WHf3Te8 (P-6m2)

This crystal was built from WMo3S8 (P3m1) by replacing Mo by Hf, then replacing S by Te.

How was it computed?
Our DFT code relaxed the cell in r2SCAN+rVV10, with our DFT code's soft PAW datasets, plane waves to 500 eV, Gaussian smearing of 0.1 eV. That geometry also served for LDA (Quantum ESPRESSO). A copy was also relaxed with rVV10 (our DFT code).

Computing times, on virtual CPUs of a shared AMD EPYC server
Method | k-points | One run
r2SCAN+rVV10 (our DFT code) | 9×9×1 | 49 s on 2 CPUs
r2SCAN+rVV10 (VASP) | 9×9×1 | not given
rVV10 (our DFT code) | 9×9×1 | 43 s on 1 CPU
LDA (Quantum ESPRESSO) | 9×9×1 | not given
rSCAN (VASP) | 9×9×1 | not given
r2SCAN-L (VASP) | 9×9×1 | not given
One run is the wall time to compute the 12-atom cell from scratch, at fixed geometry with those k-points, plus any analysis of its bands, orbitals and charges, which differs between methods.

The density of states is a broadened average over interpolated bands, and can be 20% or more from the value at the Fermi level itself.

Where are the atoms?
{"space_group": "P-6m2 (No. 187)", "abc_angstrom": [3.812, 3.812, 28.167], "angles": [90, 90, 120], "sites": [["Te", "2i", 0.6667, 0.3333, 0.3192], ["Te", "2i", 0.6667, 0.3333, 0.1877], ["Te", "2g", 0, 0, 0.4395], ["Te", "2g", 0, 0, 0.0658], ["Hf", "1e", 0.6667, 0.3333, 0], ["Hf", "2g", 0, 0, 0.2533], ["W", "1f", 0.6667, 0.3333, 0.5]]}

What is known of its stability?
At 0 K, r2SCAN+rVV10 finds no imaginary vibration at the zone centre, though local-orbital optB88-vdW in the program CP2K finds it unstable, with imaginary vibration at the zone centre (down to 32i cm⁻¹).

What does the calculation predict?
Formation energy (eV/atom): r2SCAN+rVV10 gives −0.601, rVV10 gives −0.426
Volume per atom (Å³): r2SCAN+rVV10 gives 29.54, rVV10 gives 30.21
Bulk modulus (GPa): rVV10 gives 35
Density of states within 0.4 eV of E_F (states/eV per atom): r2SCAN+rVV10 gives 0.26, rVV10 gives 0.38, LDA gives 0.39

It has no band gap in r2SCAN+rVV10, and the states at the Fermi level are mainly Hf d and Te p.